Monoclinic WMoSe2Te2 from first principles

The starting structure is that of MoSeTe (P-3m1), with 1/2 of the Mo replaced by W in one ordered arrangement.

Method
Structure relaxed by HSE06+D3 in the program VASP. Relaxed separately: r2SCAN+D3(BJ) (VASP) and the machine-learned potential SevenNet-l3i5+D3(BJ).

Computing times, on virtual CPUs of a shared Intel Xeon server
Method | k-points | One run
HSE06+D3 (VASP) | 4×2×4 | not given
r2SCAN+D3(BJ) (VASP) | 7×4×7 | not given
GLLB-SC (GPAW) | 7×4×7 | 13 min on 4 CPUs
TASK (VASP) | 7×4×7 | not given
SevenNet-l3i5+D3(BJ) | n/a | under 1 s on 1 CPU
One run is the wall time to compute the 12-atom cell from scratch, at fixed geometry with those k-points, plus any analysis of its bands, orbitals and charges, which differs between methods. Semilocal runs correct the energies, forces and stresses of HSE06+D3 (VASP) for a coarse k-mesh, and a single run's time leaves them out.

Spin-orbit coupling is left out of the properties listed below, though the crystal holds Te and W. HSE06+D3 (VASP): In tests on layered crystals, this functional mostly had a layer's own lattice within 1%, but put the layers 2 to 3% too far apart. The HSE06+D3 k-mesh is coarse, which can put its gap about 0.1 eV off.

Properties
Property | HSE06+D3 | r2SCAN+D3(BJ) | SevenNet-l3i5+D3(BJ)
Band gap (eV) | 1.07 | 0.67 | n/a
Formation energy (eV/atom) | n/a | −0.410 | −0.394
Volume per atom (Å³) | 22.38 | 22.90 | 22.14
Bulk modulus (GPa) | n/a | n/a | 53
Harmonic-mean hole mass (m_e) | n/a | 1.08 | n/a

In HSE06+D3 the gap is indirect; the valence edge is mainly Mo d, Se p and W d.

Stability
At 0 K, SevenNet-l3i5+D3(BJ) finds no imaginary vibration in a supercell of 24 atoms.

Structure
The crystal is monoclinic (C2/m). Its primitive cell in POSCAR format:
WMoSe2Te2
1.0
0 3.3756 0
-1.1979 0 5.7247
13.9153 -1.6878 -0.0801
Se Mo Te W
4 2 4 2
Direct
0.6911 0.0252 0.3823
0.3089 0.9748 0.6177
0.1911 0.5245 0.3822
0.8089 0.4755 0.6178
0.6319 0.3 0.2637
0.3681 0.7 0.7363
0.4358 0.1017 0.8716
0.5642 0.8983 0.1284
0.936 0.6032 0.8721
0.064 0.3968 0.1279
0.1323 0.7981 0.2647
0.8677 0.2019 0.7353